Relaxed structures: AuSb2

In AuSb2, every Au atom was replaced by Li, Pd or Pt. Each began in the structure of AuSb2, and the atoms and the lattice relaxed within its symmetry.

AuSb2 (Pa-3), relaxed in revTPSS (VASP):
{"group": "Pa-3", "cell": {"a": 6.672}, "sites": [["Au", "4a", 0, 0, 0], ["Sb", "8c", 0.1255, 0.6255, 0.8745]]}

LiSb2 (Pa-3), unstable to distortion according to a learned potential, relaxed in revTPSS (VASP):
{"group": "Pa-3", "cell": {"a": 6.534}, "sites": [["Li", "4a", 0, 0, 0], ["Sb", "8c", 0.1309, 0.6309, 0.8691]]}
